Crystal record: Hf2TaAu (P4/mmm)

This crystal was modelled from Hf2TaNi (P4/mmm) by replacing Ni by Au.

We optimised the atoms and lattice with plane-wave r2SCAN in our DFT code, keeping the symmetry. For comparison we relaxed it with the hybrid HSE06 (our DFT code).

Computing times, on virtual CPUs of a shared AMD EPYC server
Method | k-points | One run
r2SCAN (our DFT code) | 12×12×5 | 45 s on 1 CPU
r2SCAN (VASP) | 12×12×5 | not given
r2SCAN (our DFT code, second run) | 12×12×5 | 34 s on 1 CPU
HSE06 (our DFT code) | 10×10×4 | 73 s on 4 CPUs
One run is the wall time to compute the 4-atom cell from scratch, at fixed geometry with those k-points, plus any analysis of its bands, orbitals and charges, which differs between methods.

The plasma energy is the unscreened one, from the bands' slopes on the Fermi surface, which was sampled on a fine grid of its own, and not on the k-mesh. It is not the plasmon's energy, which is shifted by transitions between bands. Among metals that have been measured, Drude fits to optical data mostly come within 10% of such values for simple and noble metals. They are up to about 40% lower for transition metals and their compounds, and lower still for strongly correlated ones. The mean over directions is a root mean square. Spin-orbit coupling can matter with Au, Hf and Ta: in tests on metals with 5d elements, it lowered the plasma energy by 5% typically and 17% at most. The product ρλ of resistivity and mean free path follows from the Fermi surface alone, which was sampled on a fine grid of its own, and not on the k-mesh. It assumes one mean free path λ for all electrons, and gives neither ρ nor λ by itself. The smaller it is, the less resistivity a thin film's or wire's surfaces add. As a guide to real films it is rough: among metals that have been measured, fits to resistivity against thickness match it for some, and are larger for most, at times tenfold. The mean over directions is a harmonic one, and can be far from the value in any one direction: here the values in the basal plane and along c differ by a factor of up to 1.8. Spin-orbit coupling can matter with Au, Hf and Ta: in tests on W and Pt, it raised ρλ by 10 to 25%. HSE06 tends to make a metal's bands too wide and its moments too large, so a GGA is often nearer to measurement.

Tetragonal, P4/mmm (No. 123), with a = 3.314 Å, c = 7.154 Å
Au 1d (1/2, 1/2, 1/2)
Hf 2g (0, 0, 0.247)
Ta 1c (1/2, 1/2, 0)

Formation energy (eV/atom): r2SCAN gives −0.252, HSE06 gives −0.239
Volume per atom (Å³): r2SCAN gives 19.64, HSE06 gives 19.97
Drude plasma energy (mean over directions), in eV: r2SCAN gives 4.92
Resistivity times mean free path, ρλ (mean over directions), in 10⁻¹⁶ Ω m²: r2SCAN gives 10.2

It has no band gap in r2SCAN, and the states at the Fermi level are mainly Hf d and Ta d. It has none in HSE06 either. The machine-learned potential MACE-MPA-0 has no result, as it relaxes the parent to another structure.

At 0 K, r2SCAN finds no imaginary vibration at the zone centre.